Relaxed structures: IrPtSi2

Biaxial strain was applied to IrPtSi2 in the (100) plane. Positive strain is tensile. Indices refer to the conventional cell of the ordered crystal (P21/m). The atoms and the rest of the lattice relaxed, so that the only stress is the imposed one.

IrPtSi2 (P21/m), -1.5% biaxial strain in the (100) plane, relaxed in PBEsol (VASP):
{"group": "P2_1/m", "cell": {"a": 5.475, "b": 3.497, "c": 5.944, "beta": 90.57}, "sites": [["Ir", "2e", 0.4986, 0.25, 0.6978], ["Pt", "2e", 0.0013, 0.75, 0.1985], ["Si", "2e", 0.1907, 0.75, 0.5818], ["Si", "2e", 0.3332, 0.25, 0.0774]]}

IrPtSi2 (P21/m), -0.75% biaxial strain in the (100) plane, relaxed in PBEsol (VASP):
{"group": "P2_1/m", "cell": {"a": 5.446, "b": 3.524, "c": 5.989, "beta": 90.6}, "sites": [["Ir", "2e", 0.4993, 0.25, 0.6987], ["Pt", "2e", 0.0006, 0.75, 0.1996], ["Si", "2e", 0.1917, 0.75, 0.5823], ["Si", "2e", 0.3331, 0.25, 0.0777]]}

IrPtSi2 (P21/m), +0.75% biaxial strain in the (100) plane, relaxed in PBEsol (VASP):
{"group": "P2_1/m", "cell": {"a": 5.397, "b": 3.577, "c": 6.08, "beta": 90.66}, "sites": [["Ir", "2e", 0.4991, 0.75, 0.2998], ["Pt", "2e", 0.001, 0.25, 0.7981], ["Si", "2e", 0.1938, 0.75, 0.5833], ["Si", "2e", 0.3324, 0.25, 0.0783]]}

IrPtSi2 (P21/m), +1.5% biaxial strain in the (100) plane, relaxed in PBEsol (VASP):
{"group": "P2_1/m", "cell": {"a": 5.375, "b": 3.604, "c": 6.125, "beta": 90.69}, "sites": [["Ir", "2e", 0.4983, 0.75, 0.299], ["Pt", "2e", 0.0019, 0.25, 0.7968], ["Si", "2e", 0.195, 0.75, 0.5838], ["Si", "2e", 0.3318, 0.25, 0.0786]]}

IrPtSi2 (P21/m), +1.5% biaxial strain in the (100) plane, other dimensions held, relaxed in PBEsol (VASP):
{"group": "P2_1/m", "cell": {"a": 5.42, "b": 3.604, "c": 6.125, "beta": 90.64}, "sites": [["Ir", "2e", 0.4975, 0.75, 0.2987], ["Pt", "2e", 0.0028, 0.25, 0.7966], ["Si", "2e", 0.1956, 0.75, 0.5836], ["Si", "2e", 0.3317, 0.25, 0.0784]]}
